Crystal record: Mn3Pb (P4mm)

Mn3Pb was derived from Mn3Ge (Pm-3m) by replacing Ge by Pb.

Method
VASP relaxed the cell in r2SCAN, with PBE PAW potentials (Mn_pv, Pb_d), a 500 eV cutoff, Gaussian smearing of 0.1 eV. That geometry also served for LDA (GPAW). A copy was also relaxed with PBEsol (VASP).

Computing times, on virtual CPUs of a shared Intel Xeon server
Method | k-points | One run
r2SCAN (VASP) | 10×10×5 | not given
r2SCAN (GPAW) | 10×10×5 | 11 min on 8 CPUs
PBEsol (VASP) | 10×10×5 | not given
LDA (GPAW) | 10×10×5 | 6.1 min on 6 CPUs
mBEEF (VASP) | 10×10×5 | not given
rSCAN (VASP) | 10×10×5 | not given
PBEsol+DMFT (w2dynamics) | 14×14×12 | not given
One run is the wall time to compute the 8-atom cell from scratch, at fixed geometry with those k-points, plus any analysis of its bands, orbitals and charges, which differs between methods. DMFT's k-points and times are for primitive cells, which can have fewer atoms, and one run covers its bands and all the iterations of its loop.

r2SCAN tends to overstate a metal's moments. The formation energy's elemental references include antiferromagnetic fcc Mn. The density of states is a broadened average over interpolated bands, and can be 20% or more from the value at the Fermi level itself. Bulk Mn3Pb was computed with one antiparallel order, which can lower its symmetry. At its relaxed geometry under PBEsol, the parallel order ends about 105 meV per magnetic atom higher, and no other order was tried. That test may not hold for r2SCAN, which finds much larger moments.

Structure
The crystal is tetragonal (P4mm). Its 8-atom cell in POSCAR format:
Mn3Pb
1.0
4.1304 0 0
0 4.1304 0
0 0 8.3987
Mn Pb
6 2
Direct
0 0.5 0.2501
0.5 0 0.2501
0.5 0.5 0.9961
0 0.5 0.7501
0.5 0 0.7501
0.5 0.5 0.496
0 0 0.0037
0 0 0.5037

Properties
Formation energy (eV/atom): r2SCAN gives 0.127, PBEsol gives 0.448
Volume per atom (Å³): r2SCAN gives 17.91, PBEsol gives 14.74
Density of states within 0.4 eV of E_F (states/eV per atom): r2SCAN gives 0.72, PBEsol gives 0.94, LDA gives 1.09

It has no band gap in r2SCAN, and the states at the Fermi level are mainly Mn d. Dynamical mean-field theory (PBEsol+DMFT in w2dynamics; U = 6 eV and J = 0.76 eV on Mn d) describes the paramagnet at 600 K. Such results depend on U and J. The paramagnet is a bad metal, in which d electrons of Mn scatter too strongly to form quasiparticles, so it has no mass enhancement. It has unscreened d moments of up to 3.7 μB.

Stability
The machine-learned potential MACE-MPA-0 relaxes the crystal into a higher symmetry, or very nearly so. In r2SCAN it is unstable against its elements.